Relaxed structures: V2Co3NiSi6

One point defect at a time was put into V2Co3NiSi6: Si vacancy (site 3 of 6); V-on-Si antisite (site 6 of 6); Co vacancy (site 3 of 3). The perfect cell has 36 atoms. Its lattice was held, and the atoms relaxed.

A neutral Si vacancy (site 3 of 6) in V2Co3NiSi6 (R3m), 36-atom cell, relaxed in r2SCAN:
35
Lattice="0 6.5511 0 5.6734 3.2755 0 -1.8911 -1.0918 -12.5705" pbc="T T T"
Si -0.01 -0.006 -11.812
Si 1.887 3.291 -11.81
Si 3.794 6.54 -11.81
Si 3.771 2.177 -10.265
Si 0.007 2.178 -10.246
Si 1.89 5.468 -10.246
Co -0.009 -0.005 -9.494
Co 1.889 3.284 -9.489
Co 3.788 6.545 -9.489
V 1.912 1.104 -8.728
V 3.782 4.338 -8.739
V -0.025 4.382 -8.739
V 0.093 0.054 -6.929
V 1.811 3.321 -6.923
V 3.781 6.459 -6.923
Co 1.951 1.126 -6.18
Co 3.786 4.311 -6.2
Co -0.047 4.399 -6.2
Si 0.002 2.185 -5.353
Si 1.894 5.46 -5.353
Si 1.853 1.07 -3.864
Si 0.036 4.346 -3.872
Si 3.782 4.409 -3.872
Co 3.782 2.183 -3.314
Co -0.001 2.184 -3.055
Co 1.891 5.458 -3.055
Si -0.022 -0.013 -2.413
Si 1.911 3.264 -2.412
Si 3.782 6.574 -2.412
Si 3.781 2.183 -0.968
Si -0.001 2.183 -0.824
Si 1.89 5.458 -0.824
Ni 1.916 3.26 -0.053
Ni 5.646 3.26 -0.053
Ni 3.782 6.58 -0.053

A neutral Si vacancy (site 3 of 6) in V2Co3NiSi6 (R3m), 36-atom cell, relaxed in PBEsol:
35
Lattice="0 6.5456 0 5.6687 3.2728 0 -1.8896 -1.0909 -12.5249" pbc="T T T"
Si -0.01 -0.006 -11.761
Si 1.886 3.289 -11.758
Si 3.791 6.534 -11.758
Si 0.007 2.177 -10.186
Si 3.768 2.176 -10.207
Si 1.889 5.464 -10.186
Co -0.01 -0.006 -9.452
Co 1.889 3.281 -9.447
Co 3.786 6.541 -9.447
V 1.911 1.103 -8.678
V 3.78 4.335 -8.689
V -0.024 4.378 -8.689
V 0.091 0.052 -6.919
V 1.811 3.318 -6.915
V 3.779 6.455 -6.915
Co 1.959 1.131 -6.159
Co 3.782 4.295 -6.178
Co -0.058 4.401 -6.178
Si 0.002 2.184 -5.359
Si 1.892 5.455 -5.359
Si 1.853 1.07 -3.859
Si 0.033 4.344 -3.867
Si 3.779 4.402 -3.867
Co 3.778 2.181 -3.317
Co -0.002 2.182 -3.049
Co 1.889 5.453 -3.049
Si -0.024 -0.014 -2.413
Si 1.911 3.259 -2.412
Si 3.778 6.571 -2.412
Si 3.778 2.181 -0.964
Si -0.001 2.181 -0.817
Si 1.888 5.454 -0.817
Ni 1.915 3.257 -0.052
Ni 5.641 3.257 -0.051
Ni 3.779 6.576 -0.052

A neutral V-on-Si antisite (site 6 of 6) in V2Co3NiSi6 (R3m), 36-atom cell, relaxed in r2SCAN:
36
Lattice="0 6.5511 0 5.6734 3.2755 0 -1.8911 -1.0918 -12.5705" pbc="T T T"
Si 0.006 0.003 -11.833
Si 1.886 3.279 -11.834
Si 3.783 6.545 -11.834
Si -0.001 2.183 -10.251
V 3.782 2.184 -10.318
Si 1.89 5.459 -10.251
Co -0.057 -0.033 -9.508
Co 1.948 3.242 -9.512
Co 3.781 6.617 -9.512
V 1.849 1.068 -8.701
V 0.042 4.342 -8.701
V 3.781 4.416 -8.701
V -0.008 -0.005 -6.928
V 1.9 3.271 -6.931
V 3.782 6.561 -6.931
Co 1.887 1.09 -6.198
Co 0.002 4.369 -6.198
Co 3.785 4.368 -6.198
Si 0 2.187 -5.417
Si 3.78 2.182 -5.414
Si 1.894 5.458 -5.417
Si 1.886 1.089 -3.87
Si 0.003 4.369 -3.87
Si 3.785 4.369 -3.87
Co 0 2.192 -3.101
Co 3.775 2.179 -3.107
Co 1.899 5.455 -3.101
Si 0 0 -2.403
Si 1.891 3.275 -2.395
Si 3.782 6.551 -2.395
Si 0 2.19 -0.852
Si 3.777 2.181 -0.855
Si 1.896 5.456 -0.852
Ni 0 0 -0.073
Ni 1.892 3.275 -0.039
Ni 3.782 6.552 -0.039

A neutral V-on-Si antisite (site 6 of 6) in V2Co3NiSi6 (R3m), 36-atom cell, relaxed in PBEsol:
36
Lattice="0 6.5456 0 5.6687 3.2728 0 -1.8896 -1.0909 -12.5249" pbc="T T T"
Si 0.001 0.001 -11.777
Si 1.889 3.274 -11.779
Si 3.78 6.545 -11.779
V 3.779 2.182 -10.266
Si -0.001 2.181 -10.191
Si 1.889 5.454 -10.191
Co -0.06 -0.035 -9.462
Co 1.949 3.238 -9.466
Co 3.779 6.614 -9.466
V 1.848 1.067 -8.654
V 0.041 4.339 -8.654
V 3.778 4.412 -8.654
V -0.009 -0.005 -6.924
V 1.898 3.268 -6.927
V 3.779 6.555 -6.927
Co 1.886 1.089 -6.184
Co 0.001 4.366 -6.184
Co 3.782 4.363 -6.184
Si 0 2.186 -5.42
Si 3.776 2.18 -5.415
Si 1.893 5.453 -5.42
Si 1.884 1.087 -3.867
Si 0.003 4.365 -3.867
Si 3.782 4.366 -3.867
Co 0 2.191 -3.096
Co 3.771 2.177 -3.102
Co 1.898 5.45 -3.096
Si 0 0 -2.398
Si 1.89 3.273 -2.387
Si 3.779 6.546 -2.387
Si 0 2.19 -0.844
Si 3.773 2.178 -0.847
Si 1.896 5.451 -0.844
Ni 0 0 -0.074
Ni 1.89 3.272 -0.032
Ni 3.779 6.546 -0.032

A neutral Co vacancy (site 3 of 3) in V2Co3NiSi6 (R3m), 36-atom cell, relaxed in r2SCAN:
35
Lattice="0 6.5511 0 5.6734 3.2755 0 -1.8911 -1.0918 -12.5705" pbc="T T T"
Ni -0.043 2.209 -12.55
Ni 1.934 5.484 -12.551
Ni 3.782 8.684 -12.55
Si 0 0 -11.8
Si 1.891 3.275 -11.8
Si 3.783 6.551 -11.345
Si 0.114 2.118 -10.185
Si 3.783 2.315 -10.185
Si 1.778 5.394 -10.184
Co 0.001 0 -9.47
Co 1.892 3.276 -9.47
V -0.309 4.189 -8.783
V 3.783 4.726 -8.783
V 2.202 7.464 -8.783
V -0.001 -0.001 -7.062
V 1.89 3.275 -7.062
V 3.781 6.551 -7.025
Co 1.866 1.106 -6.287
Co 3.782 4.339 -6.287
Co 0.024 4.381 -6.292
Si -0.006 2.188 -5.466
Si 1.896 5.462 -5.466
Si 3.782 8.727 -5.466
Si 1.89 1.092 -3.949
Si 0 4.367 -3.95
Si 3.782 4.367 -3.949
Co -0.002 2.173 -3.104
Co 3.772 2.187 -3.104
Co 1.905 5.467 -3.105
Si 1.883 3.281 -2.372
Si 0 6.541 -2.372
Si 3.791 6.556 -2.367
Si 0 2.16 -0.832
Si 3.762 2.196 -0.832
Si 1.911 5.471 -0.833

A neutral Co vacancy (site 3 of 3) in V2Co3NiSi6 (R3m), 36-atom cell, relaxed in PBEsol:
35
Lattice="0 6.5456 0 5.6687 3.2728 0 -1.8896 -1.0909 -12.5249" pbc="T T T"
Ni -0.042 2.207 -12.5
Ni 1.932 5.479 -12.498
Ni 3.78 8.679 -12.5
Si 0 0 -11.75
Si 1.89 3.273 -11.75
Si 3.78 6.546 -11.29
Si 0.117 2.114 -10.127
Si 3.779 2.317 -10.127
Si 1.773 5.387 -10.124
Co 0 0 -9.416
Co 1.89 3.273 -9.416
V -0.329 4.174 -8.737
V 3.779 4.741 -8.736
V 2.216 7.448 -8.736
V 1.888 3.273 -7.053
V -0.001 6.544 -7.053
V 3.779 6.545 -7.012
Co 1.863 1.106 -6.281
Co 3.779 4.334 -6.281
Co 0.025 4.378 -6.284
Si -0.007 2.185 -5.465
Si 1.896 5.458 -5.465
Si 3.779 8.72 -5.465
Si 1.889 1.091 -3.942
Si 0.001 4.364 -3.944
Si 3.779 4.363 -3.942
Co -0.002 2.173 -3.101
Co 3.77 2.184 -3.101
Co 1.902 5.462 -3.101
Si 1.883 3.277 -2.367
Si 0.001 6.538 -2.367
Si 3.786 6.55 -2.36
Si 0.001 2.162 -0.824
Si 3.763 2.192 -0.824
Si 1.907 5.465 -0.824
